InGa5Sb2As4 (Pm)

This crystal was built from InGa5P2As4 (Pm; itself made from GaAs by substitution) by replacing P by Sb.

We optimised the atoms and lattice with plane-wave PBEsol in VASP, keeping the symmetry. For comparison we relaxed it with the machine-learned potential PET-OMAD-S.

Computing times, on virtual CPUs of a shared server
Method | k-points | One run
PBEsol (VASP) | 4×6×3 | 4.4 min on 2 CPUs
rSCAN (VASP) | 4×6×3 | 5.7 min on 6 CPUs
PET-OMAD-S | n/a | under 1 s on 1 CPU
One run is the wall time to compute the 12-atom cell from scratch, at fixed geometry with those k-points, plus any analysis of its bands, orbitals and charges, which differs between methods.

The crystal is monoclinic (Pm). Its primitive cell in POSCAR format:
InGa5Sb2As4
1.0
7.214 0 0.0065
0 4.154 0
0.0092 0 10.2226
Sb Ga As In
2 5 4 1
Direct
0.4961 0.5 0.7537
0.8236 0.5 0.0945
0.6742 0 0.662
0.3336 0 0.3365
0.4868 0.5 0.0115
0.1606 0.5 0.6522
0.8335 0.5 0.35
0.0027 0 0.7278
0.6643 0 0.4212
0.3413 0 0.0934
0.1688 0.5 0.4124
0.0144 0 0.9848

In has 2 As at 2.61 to 2.63 and 2 Sb at 2.73 Å.

Property | PBEsol | PET-OMAD-S
Formation energy (eV/atom) | −0.193 | −0.200
Volume per atom (Å³) | 25.53 | 25.46
Bulk modulus (GPa) | n/a | 54

It has no band gap in PBEsol.

At 0 K, PET-OMAD-S finds no imaginary vibration in a supercell of 24 atoms.